Crystal record: Hf2V2N3 (R3m)

This crystal was modelled from Hf2Zr2N3 (R3m; itself made from Hf4N3 by substitution) by replacing Zr by V.

How was it computed?
The geometry is from PBEsol (VASP, 520 eV cutoff) under symmetry constraints. Values from the machine-learned potential MACE-MPA-0 follow a separate relaxation.

Computing times, on virtual CPUs of a shared server
Method | k-points | One run
PBEsol (VASP) | 14×14×14 | 4.2 min on 4 CPUs
TPSS (VASP) | 14×14×14 | 4.4 min on 12 CPUs
MACE-MPA-0 | n/a | under 1 s on 1 CPU
One run is the wall time to compute the 7-atom cell from scratch, at fixed geometry with those k-points, plus any analysis of its bands, orbitals and charges, which differs between methods.

The density of states is a broadened average over interpolated bands, and can be 20% or more from the value at the Fermi level itself.

Where are the atoms?
The crystal is trigonal, R3m (No. 160, hexagonal axes), with a = 3.048 Å, c = 28.932 Å. Its sites are N 3a (0, 0, 0.4954), 3a (0, 0, 0.0045), 3a (0, 0, 0.9088); V 3a (0, 0, 0.7992), 3a (0, 0, 0.2015); Hf 3a (0, 0, 0.6238), 3a (0, 0, 0.3817).

What does the calculation predict?
Formation energy (eV/atom): PBEsol gives −1.381, MACE-MPA-0 gives −1.252
Volume per atom (Å³): PBEsol gives 11.09, MACE-MPA-0 gives 11.31
Bulk modulus (GPa): MACE-MPA-0 gives 230
Density of states at E_F (states/eV per atom): PBEsol gives 0.39

It has no band gap in PBEsol, and the states at the Fermi level are mainly V d and Hf d. Local-orbital LDA in the program SIESTA disagrees on the formation energy, giving −1.755 eV/atom.

What is known of its stability?
At 0 K, MACE-MPA-0 finds no imaginary vibration in a supercell of 28 atoms.